ZnSiPSb (Cc)

This crystal was derived from ZnSiPAs (Cc) by replacing As by Sb.

r2SCAN: meta-GGA DFT (our DFT code), gave the structure
HSE06: hybrid DFT (our DFT code), at the r2SCAN geometry
PBEsol: plane-wave DFT (our DFT code), relaxed for itself
MACE-MPA-0: machine-learned potential, relaxed for itself

Computing times, on virtual CPUs of a shared AMD EPYC server
Method | k-points | One run
r2SCAN (our DFT code) | 6×6×5 | 2.1 min on 1 CPU
PBEsol (our DFT code) | 6×6×5 | 74 s on 1 CPU
r2SCAN (our DFT code, second run) | 6×6×5 | 76 s on 1 CPU
DD-r2SCANH (VASP) | 3×3×3 | not given
HSE06 (our DFT code) | 3×3×3 | 59 s on 1 CPU
MACE-MPA-0 | n/a | under 1 s on 1 CPU
One run is the wall time to compute the 8-atom cell from scratch, at fixed geometry with those k-points, plus any analysis of its bands, orbitals and charges, which differs between methods. One run of DD-r2SCANH (VASP) leaves out the run for its permittivity.

Spin-orbit coupling is left out of the properties listed below, though the crystal holds Sb. The formation energy's elemental references include orthorhombic P.

data_ZnSiPSb
_symmetry_space_group_name_H-M 'Cc'
_symmetry_Int_Tables_number 9
_cell_length_a 8.096
_cell_length_b 8.101
_cell_length_c 6.8
_cell_angle_alpha 90
_cell_angle_beta 125.22
_cell_angle_gamma 90
loop_
_atom_site_label
_atom_site_fract_x
_atom_site_fract_y
_atom_site_fract_z
Si1 0.473 0.1071 0.0003
P1 0.3707 0.1168 0.2501
Zn1 0.0136 0.1475 0.9998
Sb1 0.3612 0.6273 0.2498

Zn has 2 P at 2.37 to 2.38 and 2 Sb at 2.62 to 2.64 Å; Si has 2 P at 2.28 to 2.29 and 2 Sb at 2.56 to 2.58 Å.

At 0 K, r2SCAN finds no imaginary vibration at the zone centre.

Band gap (eV): r2SCAN gives 1.11, HSE06 gives 1.46, PBEsol gives 0.76
Formation energy (eV/atom): r2SCAN gives −0.173, PBEsol gives −0.102, MACE-MPA-0 gives −0.124
Volume per atom (Å³): r2SCAN gives 22.77, PBEsol gives 22.45, MACE-MPA-0 gives 23.35
Bulk modulus (GPa): PBEsol gives 72, MACE-MPA-0 gives 68
Harmonic-mean electron mass (m_e): r2SCAN gives 0.384, PBEsol gives 0.369
Harmonic-mean hole mass (m_e): r2SCAN gives 0.20, PBEsol gives 0.18

In r2SCAN the gap is direct; the valence edge is mainly Sb p and P p; the conduction edge is mainly Si p and Zn p.